Computed properties of CoNiAl3 (R3m)

The starting structure is that of Al (Fm-3m), with 1/5 of the Al replaced by Ni and 1/5 of the Al replaced by Co in one ordered arrangement.

Structure relaxed by PBEsol in the program VASP. Relaxed separately: the machine-learned potential PET-OMat-S.

Computing times, on virtual CPUs of a shared server
Method | k-points | One run
PBEsol (VASP) | 14×14×14 | 4.5 min on 2 CPUs
PET-OMat-S | n/a | under 1 s on 1 CPU
One run is the wall time to compute the 5-atom cell from scratch, at fixed geometry with those k-points, plus any analysis of its bands, orbitals and charges, which differs between methods.

The density of states is a broadened average over interpolated bands, and can be 20% or more from the value at the Fermi level itself. Bulk CoNiAl3 was computed with parallel spins. At its relaxed geometry under PBEsol, the lower of two antiparallel starts ends within 15 meV per magnetic atom, so the true order is left open.

Property | PBEsol | PET-OMat-S
Formation energy (eV/atom) | −0.047 | −0.067
Spin moment per atom (μB) | 0.26 | n/a
Volume per atom (Å³) | 13.27 | 13.61
Bulk modulus (GPa) | n/a | 109
Density of states at E_F (states/eV per atom) | 0.92 | n/a

It has no band gap in PBEsol, and the states at the Fermi level are mainly Co d and Ni d.

At 0 K, PET-OMat-S finds no imaginary vibration in a supercell of 80 atoms.

data_CoNiAl3
_symmetry_space_group_name_H-M 'R3m'
_symmetry_Int_Tables_number 160
_cell_length_a 2.727
_cell_length_b 2.727
_cell_length_c 30.904
_cell_angle_alpha 90
_cell_angle_beta 90
_cell_angle_gamma 120
loop_
_atom_site_label
_atom_site_fract_x
_atom_site_fract_y
_atom_site_fract_z
Al1 0 0 0.7906
Al2 0 0 0.1999
Al3 0 0 0.6095
Co1 0 0 0.0026
Ni1 0 0 0.3975